Relaxed structures: Mo2V2S7Te

Biaxial strain was applied to Mo2V2S7Te in the (0001) plane. Positive strain is tensile. Indices refer to the conventional cell of the ordered crystal (P3m1). The atoms and the rest of the lattice relaxed, so that the only stress is the imposed one.

Mo2V2S7Te (P3m1), -2% biaxial strain in the (0001) plane, spin-polarized, relaxed in PBE+D3(BJ) (VASP):
{"group": "P3m1", "cell": {"a": 3.125, "c": 24.151}, "sites": [["Mo", "1a", 0, 0, 0.6303], ["Mo", "1c", "2/3", "1/3", 0.3839], ["S", "1a", 0, 0, 0.4475], ["S", "1a", 0, 0, 0.8143], ["S", "1a", 0, 0, 0.9373], ["S", "1c", "2/3", "1/3", 0.0556], ["S", "1c", "2/3", "1/3", 0.1781], ["S", "1c", "2/3", "1/3", 0.5653], ["S", "1c", "2/3", "1/3", 0.6954], ["Te", "1a", 0, 0, 0.2998], ["V", "1a", 0, 0, 0.1165], ["V", "1c", "2/3", "1/3", 0.8759]]}

Mo2V2S7Te (P3m1), -1% biaxial strain in the (0001) plane, spin-polarized, relaxed in PBE+D3(BJ) (VASP):
{"group": "P3m1", "cell": {"a": 3.157, "c": 24.043}, "sites": [["Mo", "1a", 0, 0, 0.6297], ["Mo", "1c", "2/3", "1/3", 0.3844], ["S", "1a", 0, 0, 0.4476], ["S", "1a", 0, 0, 0.8142], ["S", "1a", 0, 0, 0.9371], ["S", "1c", "2/3", "1/3", 0.0558], ["S", "1c", "2/3", "1/3", 0.1782], ["S", "1c", "2/3", "1/3", 0.565], ["S", "1c", "2/3", "1/3", 0.6947], ["Te", "1a", 0, 0, 0.3009], ["V", "1a", 0, 0, 0.1166], ["V", "1c", "2/3", "1/3", 0.8758]]}

Mo2V2S7Te (P3m1), +1% biaxial strain in the (0001) plane, spin-polarized, relaxed in PBE+D3(BJ) (VASP):
{"group": "P3m1", "cell": {"a": 3.221, "c": 23.806}, "sites": [["Mo", "1a", 0, 0, 0.6299], ["Mo", "1c", "2/3", "1/3", 0.3843], ["S", "1a", 0, 0, 0.4469], ["S", "1a", 0, 0, 0.8145], ["S", "1a", 0, 0, 0.9371], ["S", "1c", "2/3", "1/3", 0.0556], ["S", "1c", "2/3", "1/3", 0.1778], ["S", "1c", "2/3", "1/3", 0.5654], ["S", "1c", "2/3", "1/3", 0.6947], ["Te", "1a", 0, 0, 0.3014], ["V", "1a", 0, 0, 0.1163], ["V", "1c", "2/3", "1/3", 0.876]]}

Mo2V2S7Te (P3m1), +2% biaxial strain in the (0001) plane, spin-polarized, relaxed in PBE+D3(BJ) (VASP):
{"group": "P3m1", "cell": {"a": 3.253, "c": 23.66}, "sites": [["Mo", "1a", 0, 0, 0.6303], ["Mo", "1c", "2/3", "1/3", 0.3839], ["S", "1a", 0, 0, 0.4463], ["S", "1a", 0, 0, 0.8148], ["S", "1a", 0, 0, 0.9374], ["S", "1c", "2/3", "1/3", 0.0555], ["S", "1c", "2/3", "1/3", 0.1775], ["S", "1c", "2/3", "1/3", 0.5657], ["S", "1c", "2/3", "1/3", 0.695], ["Te", "1a", 0, 0, 0.3011], ["V", "1a", 0, 0, 0.1162], ["V", "1c", "2/3", "1/3", 0.8763]]}

Mo2V2S7Te (P3m1), +2% biaxial strain in the (0001) plane, other dimensions held, spin-polarized, relaxed in PBE+D3(BJ) (VASP):
{"group": "P3m1", "cell": {"a": 3.253, "c": 23.945}, "sites": [["Mo", "1a", 0, 0, 0.6297], ["Mo", "1c", "2/3", "1/3", 0.3841], ["S", "1a", 0, 0, 0.4459], ["S", "1a", 0, 0, 0.8152], ["S", "1a", 0, 0, 0.9367], ["S", "1c", "2/3", "1/3", 0.0564], ["S", "1c", "2/3", "1/3", 0.1775], ["S", "1c", "2/3", "1/3", 0.5659], ["S", "1c", "2/3", "1/3", 0.6937], ["Te", "1a", 0, 0, 0.3022], ["V", "1a", 0, 0, 0.1166], ["V", "1c", "2/3", "1/3", 0.8761]]}
